Crystal record: ZrTaCP (P4/mmm)

ZrTaCP was derived from HfNbCN (P4/mmm; itself made from HfN by substitution) by replacing Hf by Zr, then replacing Nb by Ta, then replacing N by P.

We optimised the atoms and lattice with plane-wave PBEsol in Quantum ESPRESSO, keeping the symmetry. For comparison we relaxed it with the machine-learned potential MACE-MPA-0.

Computing times, on virtual CPUs of a shared Intel Xeon server
Method | k-points | One run
PBEsol (Quantum ESPRESSO) | 11×11×8 | 2.5 min on 2 CPUs
LAK (VASP) | 11×11×8 | not given
MACE-MPA-0 | n/a | under 1 s on 1 CPU
One run is the wall time to compute the 4-atom cell from scratch, at fixed geometry with those k-points, plus any analysis of its bands, orbitals and charges, which differs between methods.

A machine-learned potential finds that this structure, once disturbed, distorts and gains at least 126 meV per atom. The formation energy's elemental references include diamond-cubic C and orthorhombic P. The density of states is a broadened average over interpolated bands, and can be 20% or more from the value at the Fermi level itself.

The crystal is tetragonal (P4/mmm). Its primitive cell in JSON:
{"lattice_angstrom": [[0.0, 2.4334, -2.4334], [0.0, 2.4334, 2.4334], [4.8244, 0.0, 0.0]], "species": ["C", "P", "Ta", "Zr"], "fractional": [[0.5, 0.5, 0.0], [0.0, 0.0, 0.5], [0.0, 0.0, 0.0], [0.5, 0.5, 0.5]]}

At 0 K, MACE-MPA-0 finds it unstable, with imaginary vibration at the zone centre (down to 201i cm⁻¹).

Property | Method and value
Formation energy (eV/atom) | PBEsol gives −0.556, MACE-MPA-0 gives −0.545
Volume per atom (Å³) | PBEsol gives 14.28, MACE-MPA-0 gives 14.49
Bulk modulus (GPa) | MACE-MPA-0 gives 177
Density of states within 0.4 eV of E_F (states/eV per atom) | PBEsol gives 0.40

It has no band gap in PBEsol, and the states at the Fermi level are mainly Ta d and Zr d.